Sc2SnS4 (C2/m)

Sc2SnS4 was modelled from Y2SnTe4 (C2/m) by replacing Te by Se, then replacing Y by Sc, then replacing Se by S.

The DFT code relaxed the cell in r2SCAN, with the DFT code's soft PAW datasets, plane waves to 500 eV, Gaussian smearing of 0.02 eV. A copy was also relaxed with the hybrid HSE06, PBEsol and the machine-learned potential PET-OMat-S.

Computing times, on virtual CPUs of a shared AMD EPYC server
Method | k-points | One run
r2SCAN | 7×4×7 | 70 s on 1 CPU
PBEsol | 7×4×7 | 38 s on 1 CPU
r2SCAN+SOC | 7×4×7 | 98 s on 1 CPU
HSE06 | 4×3×4 | 65 s on 1 CPU
HISS | 4×3×4 | 63 s on 1 CPU
PET-OMat-S | n/a | under 1 s on 1 CPU
One run is the wall time to compute the 7-atom cell from scratch, at fixed geometry with those k-points, plus any analysis of its bands, orbitals and charges, which differs between methods. Semilocal runs correct the energies, forces and stresses of HSE06 and HISS for a coarse k-mesh, and a single run's time leaves them out.

The formation energy's elemental references include the S8 molecule. The HSE06 k-mesh is coarse, which can put its gap about 0.05 eV off.

data_Sc2SnS4
_symmetry_space_group_name_H-M 'C2/m'
_symmetry_Int_Tables_number 12
_cell_length_a 14.817
_cell_length_b 3.776
_cell_length_c 6.453
_cell_angle_alpha 90
_cell_angle_beta 114.22
_cell_angle_gamma 90
loop_
_atom_site_label
_atom_site_fract_x
_atom_site_fract_y
_atom_site_fract_z
Sc1 0.2652 0 0.2752
Sn1 0 0 0
S1 0.14 0 0.4667
S2 0.3514 0 0.0026

Property | r2SCAN | HSE06 | PBEsol | PET-OMat-S
Band gap (eV) | 0.49 | 0.87 | 0.14 | n/a
Formation energy (eV/atom) | −1.676 | −1.626 | −1.513 | −1.470
Volume per atom (Å³) | 23.52 | 23.56 | 22.77 | 23.77
Bulk modulus (GPa) | n/a | n/a | 57 | 53
Harmonic-mean electron mass (m_e) | 0.429 | 0.393 | n/a | n/a
Harmonic-mean hole mass (m_e) | 0.55 | 0.43 | n/a | n/a
Shear modulus (GPa) | n/a | n/a | 28 | 27
Debye temperature from elasticity (K) | n/a | n/a | 333 | 328

In r2SCAN the gap is indirect; the valence edge is mainly S p and Sn s; the conduction edge is mainly Sc d and Sn p.

At 0 K, r2SCAN finds no imaginary vibration at the zone centre.